Si4AsN3O2 (Cc)

Si4AsN3O2 was derived from Si2N2O (Cmc21) by replacing 25% of the N by As in an ordered pattern, then rearranging the As and N atoms into a pattern of space group P1.

HSE06: hybrid DFT (our DFT code), gave the structure
G0W0@HSE06: many-body GW (VASP), at the HSE06 geometry
r2SCAN: meta-GGA DFT (our DFT code), relaxed for itself

Computing times, on virtual CPUs of a shared Intel Xeon server
Method | k-points | One run
HSE06 (our DFT code) | 4×3×3 | 3.4 min on 2 CPUs
HSE06 (VASP) | 3×2×2 | not given
r2SCAN (our DFT code) | 4×3×3 | 2.7 min on 1 CPU
SCAN (VASP) | 4×3×3 | not given
mTASK (VASP) | 4×3×3 | not given
HSE12 (our DFT code) | 2×2×2 | 77 s on 1 CPU
G0W0@HSE06 (VASP) | 2×2×2 | not given
evGW@r2SCAN (VASP) | 2×2×2 | not given
One run is the wall time to compute the 20-atom cell from scratch, at fixed geometry with those k-points, plus any analysis of its bands, orbitals and charges, which differs between methods. Semilocal runs correct the energies, forces and stresses of HSE06 (VASP) for a coarse k-mesh, and a single run's time leaves them out.

An atom moved by 1.1 Å as the cell relaxed, so its bonds may not be those that it was built with. The G0W0@HSE06 k-mesh misses a band edge, which was reached by a step of 0.11 eV along the r2SCAN bands.

Band gap (eV): HSE06 gives 4.19, G0W0@HSE06 gives 5.14, r2SCAN gives 3.67
Formation energy (eV/atom): HSE06 gives −1.357, r2SCAN gives −1.435
Volume per atom (Å³): HSE06 gives 13.29, r2SCAN gives 13.30
Harmonic-mean electron mass (m_e): r2SCAN gives 2.001

In HSE06 the gap is indirect. evGW@r2SCAN tends to overestimate gaps. The self-consistent evGW@r2SCAN in the program VASP gives a band gap of 5.25 eV.

At 0 K, PBEsol in our DFT code finds no imaginary vibration at the zone centre.

data_Si4AsN3O2
_symmetry_space_group_name_H-M 'Cc'
_symmetry_Int_Tables_number 9
_cell_length_a 11.83
_cell_length_b 9.091
_cell_length_c 5.59
_cell_angle_alpha 90
_cell_angle_beta 117.82
_cell_angle_gamma 90
loop_
_atom_site_label
_atom_site_fract_x
_atom_site_fract_y
_atom_site_fract_z
N1 0.0624 0.4564 0.46
N2 0.0985 0.0118 0.4513
As1 0.3107 0.3906 0.336
N3 0.3349 0.0396 0.468
O1 0.2515 0.2302 0.7571
O2 0.049 0.2589 0.1144
Si1 0.2566 0.0607 0.6651
Si2 0.2226 0.6051 0.1268
Si3 0.0257 0.0795 0.1166
Si4 0.4991 0.0725 0.6157